Relaxed structures: AgSbTe2

In AgSbTe2, a fraction x of the Te atoms was replaced by Se. Every composition used one cell of 8 atoms with 4 of these sites, and the atoms and the lattice relaxed.

AgSbTe2 (P4/mmm), relaxed in PBEsol (VASP):
{"group": "P4/mmm", "cell": {"a": 4.258, "c": 5.968}, "sites": [["Ag", "1c", 0.5, 0.5, 0], ["Sb", "1b", 0, 0, 0.5], ["Te", "1a", 0, 0, 0], ["Te", "1d", 0.5, 0.5, 0.5]]}

Ag2Sb2Te3Se (I4/mmm), unstable to distortion according to a learned potential, relaxed in PBEsol (VASP):
{"group": "I4/mmm", "cell": {"a": 5.901, "c": 11.917}, "sites": [["Ag", "4e", 0, 0, 0.2559], ["Sb", "4c", 0, 0.5, 0], ["Se", "2b", 0, 0, 0.5], ["Te", "2a", 0, 0, 0], ["Te", "4d", 0, 0.5, 0.25]]}

AgSbTeSe (I-4m2), unstable to distortion according to a learned potential, relaxed in PBEsol (VASP):
{"group": "I-4m2", "cell": {"a": 5.883, "c": 11.529}, "sites": [["Ag", "4f", 0, 0.5, 0.5054], ["Sb", "4e", 0, 0, 0.2402], ["Se", "2a", 0, 0, 0], ["Se", "2d", 0, 0.5, 0.75], ["Te", "2b", 0, 0, 0.5], ["Te", "2c", 0, 0.5, 0.25]]}

Ag2Sb2TeSe3 (I4/mmm), unstable to distortion according to a learned potential, relaxed in PBEsol (VASP):
{"group": "I4/mmm", "cell": {"a": 5.727, "c": 11.575}, "sites": [["Ag", "4c", 0, 0.5, 0], ["Sb", "4e", 0, 0, 0.2405], ["Se", "2a", 0, 0, 0], ["Se", "4d", 0, 0.5, 0.25], ["Te", "2b", 0, 0, 0.5]]}

AgSbSe2 (P4/mmm), relaxed in r2SCAN (VASP):
{"group": "P4/mmm", "cell": {"a": 4.084, "c": 5.639}, "sites": [["Ag", "1c", 0.5, 0.5, 0], ["Sb", "1b", 0, 0, 0.5], ["Se", "1a", 0, 0, 0], ["Se", "1d", 0.5, 0.5, 0.5]]}

AgSbSe2 (P4/mmm), relaxed in PBEsol (VASP):
{"group": "P4/mmm", "cell": {"a": 4.03, "c": 5.588}, "sites": [["Ag", "1c", 0.5, 0.5, 0], ["Sb", "1b", 0, 0, 0.5], ["Se", "1a", 0, 0, 0], ["Se", "1d", 0.5, 0.5, 0.5]]}
